Computed properties of LaZnGa3 (I4mm)

The starting structure is a calculated one from the Alexandria database (agm005726852).

Method
The geometry is from PBEsol (420 eV cutoff) under symmetry constraints. Values from the hybrid HSE06 follow a separate relaxation.

Computing times, on virtual CPUs of a shared AMD EPYC server
Method | k-points | One run
PBEsol | 8×8×8 | 30 s on 1 CPU
r2SCAN | 8×8×8 | 39 s on 1 CPU
HSE06 | 7×7×7 | 60 s on 4 CPUs
One run is the wall time to compute the 5-atom cell from scratch, at fixed geometry with those k-points, plus any analysis of its bands, orbitals and charges, which differs between methods.

The plasma energy is the unscreened one, from the bands' slopes on the Fermi surface, which was sampled on a fine grid of its own, and not on the k-mesh. It is not the plasmon's energy, which is shifted by transitions between bands. Among metals that have been measured, Drude fits to optical data mostly come within 10% of such values for simple and noble metals. They are up to about 40% lower for transition metals and their compounds, and lower still for strongly correlated ones. The mean over directions is a root mean square. The resistivity is only the part that phonons cause in a perfect, ordered crystal, by the Boltzmann equation with harmonic phonons and no thermal expansion. In tests, half of 74 compounds measured 1.1 to 2 times r2SCAN's value, or 1.2 to 2.1 times PBEsol's, in part from their defects. A quarter measured more, carbides often several times as much, and a few about a third less than was computed. The mean over directions is the inverse of the mean conductivity, and is near a polycrystal's value. HSE06 tends to make a metal's bands too wide and its moments too large, so a GGA is often nearer to measurement.

Properties
Property | PBEsol | HSE06
Formation energy (eV/atom) | −0.554 | −0.584
Volume per atom (Å³) | 19.32 | 20.07
Resistivity from phonons at 300 K (mean over directions), in μΩ cm | 21.4 | n/a
Drude plasma energy (mean over directions), in eV | 4.02 | n/a

It has no band gap in PBEsol. It has none in HSE06 either.

Stability
At 0 K, PBEsol finds no imaginary vibration in a supercell of 135 atoms, though the machine-learned potential PET-OMAD-S finds almost no stiffness against one strain.

Structure
The crystal is tetragonal (I4mm). Its primitive cell in extended XYZ format, in Å:
5
Lattice="0 -4.3209 0 -4.3209 0 0 2.1605 -2.1605 -5.1752" pbc="T T T"
Zn -2.16 -2.16 -1.252
Ga 0 -4.321 -4.008
Ga -2.16 -4.321 -2.563
Ga 0 -2.16 -2.563
La -2.16 -2.16 -5.167